Relaxed structures: Hg2STe

In Hg2STe, one Hg atom in 14 (next to 1 S and 3 Te) was replaced by Cu or In. All runs used one cell of 28 atoms, in which the atoms and the lattice relaxed.

Cu substituting for Hg (next to 1 S and 3 Te) in Hg2STe (R3m), 1 in 14, relaxed in PBEsol (VASP):
{"group": "R3", "cell": {"a": 11.444, "c": 21.498}, "sites": [["Cu", "3a", 0, 0, 0.844], ["Hg", "3a", 0, 0, 0.3662], ["Hg", "9b", 0.0485, 0.8093, 0.0277], ["Hg", "9b", 0.0517, 0.8076, 0.5156], ["Hg", "9b", 0.1463, 0.4356, 0.3663], ["Hg", "9b", 0.1467, 0.4225, 0.8491], ["S", "3a", 0, 0, 0.7412], ["S", "9b", 0.0475, 0.8082, 0.3979], ["S", "9b", 0.1431, 0.4282, 0.7318], ["Te", "3a", 0, 0, 0.2349], ["Te", "9b", 0.0411, 0.8276, 0.8976], ["Te", "9b", 0.1446, 0.4261, 0.2353]]}

In substituting for Hg (next to 1 S and 3 Te) in Hg2STe (R3m), 1 in 14, relaxed in PBEsol (VASP):
{"group": "R3", "cell": {"a": 11.653, "c": 21.531}, "sites": [["Hg", "3a", 0, 0, 0.3644], ["Hg", "9b", 0.047, 0.8115, 0.0347], ["Hg", "9b", 0.05, 0.8138, 0.5133], ["Hg", "9b", 0.14, 0.4293, 0.8481], ["Hg", "9b", 0.1412, 0.4247, 0.3663], ["In", "3a", 0, 0, 0.8498], ["S", "3a", 0, 0, 0.7339], ["S", "9b", 0.0454, 0.8081, 0.3959], ["S", "9b", 0.1422, 0.4279, 0.7303], ["Te", "3a", 0, 0, 0.2327], ["Te", "9b", 0.0472, 0.8083, 0.9002], ["Te", "9b", 0.1457, 0.4294, 0.2344]]}
